Cubic CuCo2Te4 from first principles

CuCo2Te4 was derived from CuCo2S4 (Fd-3m) by replacing S by Te.

The geometry is from PBE (VASP, 520 eV cutoff) under symmetry constraints. Single-point runs followed with r2SCAN (VASP). Values from the machine-learned potential MACE-MPA-0 follow a separate relaxation.

Computing times, on virtual CPUs of a shared server
Method | k-points | One run
PBE (VASP) | 5×5×5 | 3.2 min on 2 CPUs
r2SCAN (VASP) | 5×5×5 | 5.1 min on 6 CPUs
MACE-MPA-0 | n/a | under 1 s on 1 CPU
One run is the wall time to compute the 14-atom cell from scratch, at fixed geometry with those k-points, plus any analysis of its bands, orbitals and charges, which differs between methods.

The density of states is a broadened average over interpolated bands, and can be 20% or more from the value at the Fermi level itself. The properties listed below are for a state with no moment on Co.

Cubic, Fd-3m (No. 227, origin choice 1), with a = 10.765 Å
Te 32e (0.1121, 0.1121, 0.3879)
Co 16d (0.1250, 0.1250, 0.6250)
Cu 8a (0, 0, 0)

Property | PBE | MACE-MPA-0 | r2SCAN
Formation energy (eV/atom) | −0.184 | −0.208 | n/a
Volume per atom (Å³) | 22.27 | 22.15 | n/a
Bulk modulus (GPa) | n/a | 71 | n/a
Density of states within 0.4 eV of E_F (states/eV per atom) | 0.43 | n/a | 0.33

It has no band gap in PBE, and the states at the Fermi level are mainly Co d and Te p.

At 0 K, MACE-MPA-0 finds no imaginary vibration at the zone centre.